Computed properties of RhCu2Mg3 (P4/mmm)

This crystal was derived from RhNi2Zn3 (P4/mmm) by replacing Zn by Mg, then replacing Ni by Cu.

Method
We optimised the atoms and lattice with plane-wave r2SCAN in our DFT code, keeping the symmetry. We then ran RPA@r2SCAN (VASP) on the result. For comparison we relaxed it with the hybrid HSE06 (our DFT code) and PBEsol (our DFT code).

Computing times, on virtual CPUs of a shared AMD EPYC server
Method | k-points | One run
r2SCAN (our DFT code) | 13×13×5 | 43 s on 1 CPU
PBEsol (our DFT code) | 13×13×5 | 30 s on 1 CPU
TPSS (VASP) | 13×13×5 | not given
MS-B86bl (VASP) | 13×13×5 | not given
HSE06 (our DFT code) | 11×11×4 | 41 s on 6 CPUs
RPA@r2SCAN (VASP) | n/a | not given
One run is the wall time to compute the 6-atom cell from scratch, at fixed geometry with those k-points, plus any analysis of its bands, orbitals and charges, which differs between methods. The RPA's time for a cell covers about twenty starts of its program, on the primitive cell and several k-meshes, which count as one run.

The RPA's numerical error is about 5 meV per atom in a crystal with a clear gap and 15 in one without, or at times three times that, so it doesn't resolve smaller differences. HSE06 tends to make a metal's bands too wide and its moments too large, so a GGA is often nearer to measurement. The density of states is a broadened average over interpolated bands, and can be 20% or more from the value at the Fermi level itself.

Structure
data_RhCu2Mg3
_symmetry_space_group_name_H-M 'P4/mmm'
_symmetry_Int_Tables_number 123
_cell_length_a 3.126
_cell_length_b 3.126
_cell_length_c 9.244
_cell_angle_alpha 90
_cell_angle_beta 90
_cell_angle_gamma 90
loop_
_atom_site_label
_atom_site_fract_x
_atom_site_fract_y
_atom_site_fract_z
Cu1 0 0 0.3299
Mg1 0.5 0.5 0.5
Mg2 0.5 0.5 0.1603
Rh1 0 0 0

Properties
Property | r2SCAN | HSE06 | PBEsol | RPA@r2SCAN
Formation energy (eV/atom) | −0.220 | −0.301 | −0.191 | −0.227
Volume per atom (Å³) | 15.05 | 15.41 | 14.93 | n/a
Bulk modulus (GPa) | n/a | 80 | 89 | n/a
Density of states at E_F (states/eV per atom) | 0.32 | 0.27 | 0.33 | n/a
Shear modulus (GPa) | n/a | n/a | 40 | n/a
Debye temperature from elasticity (K) | n/a | n/a | 363 | n/a
Highest phonon at Γ (cm⁻¹) | 320 | 317 | 318 | n/a

It has no band gap in r2SCAN. It has none in HSE06 either.

Stability
At 0 K, r2SCAN finds no imaginary vibration at the zone centre.